Relaxed structures: HfTa3Nb2N6

One point defect at a time was put into HfTa3Nb2N6: Nb vacancy (site 1 of 2); Nb vacancy (site 2 of 2). The perfect cell has 48 atoms. Its lattice was held, and the atoms relaxed.

HfTa3Nb2N6 (P3m1), relaxed in r2SCAN:
{"group": "P3m1", "cell": {"a": 2.982, "c": 16.767}, "sites": [["Hf", "1c", "2/3", "1/3", 0.7502], ["N", "1b", "1/3", "2/3", 0.1665], ["N", "1b", "1/3", "2/3", 0.3342], ["N", "1b", "1/3", "2/3", 0.4998], ["N", "1b", "1/3", "2/3", 0.6633], ["N", "1b", "1/3", "2/3", 0.8367], ["N", "1b", "1/3", "2/3", 0.9994], ["Nb", "1a", 0, 0, 0.2497], ["Nb", "1c", "2/3", "1/3", 0.0835], ["Ta", "1a", 0, 0, 0.5836], ["Ta", "1a", 0, 0, 0.9167], ["Ta", "1c", "2/3", "1/3", 0.4163]]}

HfTa3Nb2N6 (P3m1), relaxed in PBEsol:
{"group": "P3m1", "cell": {"a": 2.972, "c": 16.59}, "sites": [["Hf", "1c", "2/3", "1/3", 0.7502], ["N", "1b", "1/3", "2/3", 0.0002], ["N", "1b", "1/3", "2/3", 0.1667], ["N", "1b", "1/3", "2/3", 0.3337], ["N", "1b", "1/3", "2/3", 0.4993], ["N", "1b", "1/3", "2/3", 0.6631], ["N", "1b", "1/3", "2/3", 0.8371], ["Nb", "1a", 0, 0, 0.2495], ["Nb", "1c", "2/3", "1/3", 0.0838], ["Ta", "1a", 0, 0, 0.5833], ["Ta", "1a", 0, 0, 0.9171], ["Ta", "1c", "2/3", "1/3", 0.416]]}

A neutral Nb vacancy (site 1 of 2) in HfTa3Nb2N6 (P3m1), 48-atom cell, relaxed in r2SCAN:
{"group": "P3m1", "cell": {"a": 5.964, "c": 16.767}, "sites": [["Hf", "1b", "1/3", "2/3", 0.7502], ["Hf", "3d", 0.3335, 0.1668, 0.7502], ["N", "1c", "2/3", "1/3", 0.0027], ["N", "1c", "2/3", "1/3", 0.1697], ["N", "1c", "2/3", "1/3", 0.3314], ["N", "1c", "2/3", "1/3", 0.4966], ["N", "1c", "2/3", "1/3", 0.6621], ["N", "1c", "2/3", "1/3", 0.8379], ["N", "3d", 0.1647, 0.3294, 0.4975], ["N", "3d", 0.1649, 0.3298, 0.0017], ["N", "3d", 0.1668, 0.3335, 0.8378], ["N", "3d", 0.1668, 0.3336, 0.6621], ["N", "3d", 0.1724, 0.3448, 0.3338], ["N", "3d", 0.1726, 0.3451, 0.1671], ["Nb", "1b", "1/3", "2/3", 0.0845], ["Nb", "3d", 0.0118, 0.5059, 0.2497], ["Nb", "3d", 0.3315, 0.1657, 0.0886], ["Ta", "1a", 0, 0, 0.582], ["Ta", "1a", 0, 0, 0.9183], ["Ta", "1b", "1/3", "2/3", 0.4155], ["Ta", "3d", 0.3313, 0.1657, 0.4112], ["Ta", "3d", 0.5002, 0.0005, 0.9186], ["Ta", "3d", 0.5003, 0.0005, 0.5816]]}

A neutral Nb vacancy (site 1 of 2) in HfTa3Nb2N6 (P3m1), 48-atom cell, relaxed in PBEsol:
{"group": "P3m1", "cell": {"a": 5.944, "c": 16.59}, "sites": [["Hf", "1b", "1/3", "2/3", 0.7503], ["Hf", "3d", 0.3335, 0.1667, 0.7502], ["N", "1c", "2/3", "1/3", 0.0031], ["N", "1c", "2/3", "1/3", 0.1694], ["N", "1c", "2/3", "1/3", 0.3312], ["N", "1c", "2/3", "1/3", 0.4963], ["N", "1c", "2/3", "1/3", 0.662], ["N", "1c", "2/3", "1/3", 0.8381], ["N", "3d", 0.1645, 0.3291, 0.4974], ["N", "3d", 0.1648, 0.3295, 0.002], ["N", "3d", 0.1668, 0.3336, 0.838], ["N", "3d", 0.1669, 0.3337, 0.6621], ["N", "3d", 0.1719, 0.3437, 0.3336], ["N", "3d", 0.1719, 0.3438, 0.1669], ["Nb", "1b", "1/3", "2/3", 0.0846], ["Nb", "3d", 0.01, 0.505, 0.2496], ["Nb", "3d", 0.3314, 0.1657, 0.0888], ["Ta", "1a", 0, 0, 0.5819], ["Ta", "1a", 0, 0, 0.9185], ["Ta", "1b", "1/3", "2/3", 0.4154], ["Ta", "3d", 0.3312, 0.1656, 0.411], ["Ta", "3d", 0.5002, 0.0004, 0.9189], ["Ta", "3d", 0.5002, 0.0004, 0.5814]]}

A neutral Nb vacancy (site 2 of 2) in HfTa3Nb2N6 (P3m1), 48-atom cell, relaxed in r2SCAN:
{"group": "P3m1", "cell": {"a": 5.964, "c": 16.767}, "sites": [["Hf", "1a", 0, 0, 0.7515], ["Hf", "3d", 0.0013, 0.5006, 0.7522], ["N", "1b", "1/3", "2/3", 0.0027], ["N", "1b", "1/3", "2/3", 0.1637], ["N", "1b", "1/3", "2/3", 0.331], ["N", "1b", "1/3", "2/3", 0.4988], ["N", "1b", "1/3", "2/3", 0.6637], ["N", "1b", "1/3", "2/3", 0.8403], ["N", "3d", 0.3297, 0.1649, 0.3321], ["N", "3d", 0.3303, 0.1651, 0.839], ["N", "3d", 0.3332, 0.1666, 0.4989], ["N", "3d", 0.3339, 0.1669, 0.6639], ["N", "3d", 0.345, 0.1725, 0.1663], ["N", "3d", 0.3453, 0.1726, 0.9998], ["Nb", "1c", "2/3", "1/3", 0.2488], ["Nb", "3d", 0.1657, 0.3313, 0.2448], ["Nb", "3d", 0.5059, 0.0119, 0.0836], ["Ta", "1a", 0, 0, 0.4147], ["Ta", "1c", "2/3", "1/3", 0.5835], ["Ta", "1c", "2/3", "1/3", 0.9174], ["Ta", "3d", 0.0002, 0.5001, 0.4144], ["Ta", "3d", 0.1656, 0.3312, 0.9216], ["Ta", "3d", 0.1668, 0.3335, 0.5835]]}

A neutral Nb vacancy (site 2 of 2) in HfTa3Nb2N6 (P3m1), 48-atom cell, relaxed in PBEsol:
{"group": "P3m1", "cell": {"a": 5.944, "c": 16.59}, "sites": [["Hf", "1a", 0, 0, 0.7514], ["Hf", "3d", 0.001, 0.5005, 0.7521], ["N", "1b", "1/3", "2/3", 0.003], ["N", "1b", "1/3", "2/3", 0.1642], ["N", "1b", "1/3", "2/3", 0.3307], ["N", "1b", "1/3", "2/3", 0.4984], ["N", "1b", "1/3", "2/3", 0.6635], ["N", "1b", "1/3", "2/3", 0.8405], ["N", "3d", 0.3295, 0.1648, 0.3319], ["N", "3d", 0.33, 0.165, 0.8391], ["N", "3d", 0.3333, 0.1666, 0.4985], ["N", "3d", 0.3338, 0.1669, 0.6637], ["N", "3d", 0.3437, 0.1718, 0.1667], ["N", "3d", 0.3444, 0.1722, 0.0002], ["Nb", "1c", "2/3", "1/3", 0.249], ["Nb", "3d", 0.1656, 0.3312, 0.2449], ["Nb", "3d", 0.5049, 0.0099, 0.084], ["Ta", "1a", 0, 0, 0.4146], ["Ta", "1c", "2/3", "1/3", 0.5832], ["Ta", "1c", "2/3", "1/3", 0.9176], ["Ta", "3d", 0.0002, 0.5001, 0.4141], ["Ta", "3d", 0.1656, 0.3311, 0.9218], ["Ta", "3d", 0.1668, 0.3335, 0.5832]]}
